Computed properties of Pb2CaWO6 (I4/m)

Pb2CaWO6 was built from Ba2CaWO6 (I4/m) by replacing Ba by Pb.

Method
r2SCAN: meta-GGA DFT (our DFT code), gave the structure
PBEsol: plane-wave DFT (our DFT code), relaxed for itself
MACE-MPA-0: machine-learned potential, relaxed for itself

Computing times, on virtual CPUs of a shared Intel Xeon (Granite Rapids) server
Method | k-points | One run
r2SCAN (our DFT code) | 6×6×6 | 36 s on 1 CPU
r2SCAN (VASP) | 6×6×6 | not given
PBEsol (our DFT code) | 6×6×6 | 12 s on 1 CPU
r2SCAN+rVV10 (our DFT code) | 6×6×6 | 45 s on 1 CPU
MACE-MPA-0 | n/a | under 1 s on 1 CPU
One run is the wall time to compute the 10-atom cell from scratch, at fixed geometry with those k-points, plus any analysis of its bands, orbitals and charges, which differs between methods.

A machine-learned potential finds that this structure, once disturbed, distorts and gains at least 25 meV per atom. Spin-orbit coupling is left out of the properties listed below, though the crystal holds Pb and W.

Structure
{"space_group": "I4/m (No. 87)", "abc_angstrom": [5.787, 5.787, 8.403], "angles": [90, 90, 90], "sites": [["O", "4e", 0, 0, 0.2707], ["O", "8h", 0.3376, 0.2098, 0], ["Ca", "2a", 0, 0, 0], ["Pb", "4d", 0, 0.5, 0.25], ["W", "2b", 0, 0, 0.5]]}

Ca has 6 O at 2.27 to 2.30 Å; Pb has 8 O at 2.60 to 2.90 Å; W has 6 O at 1.92 to 1.93 Å.

Stability
At 0 K, PBEsol finds it unstable, with imaginary vibration at the zone centre (down to 106i cm⁻¹).

Properties
Property | r2SCAN | PBEsol | MACE-MPA-0
Band gap (eV) | 2.42 | 2.00 | n/a
Formation energy (eV/atom) | −2.154 | −2.025 | n/a
Volume per atom (Å³) | 14.07 | 13.88 | 14.65
Harmonic-mean electron mass (m_e) | 0.850 | n/a | n/a
Harmonic-mean hole mass (m_e) | 0.77 | 0.73 | n/a

In r2SCAN the gap is indirect; the valence edge is mainly O p and Pb s; the conduction edge is mainly W d. Local-orbital vdW-DF2 in the program SIESTA disagrees on the harmonic-mean hole mass, giving 1.14 m_e.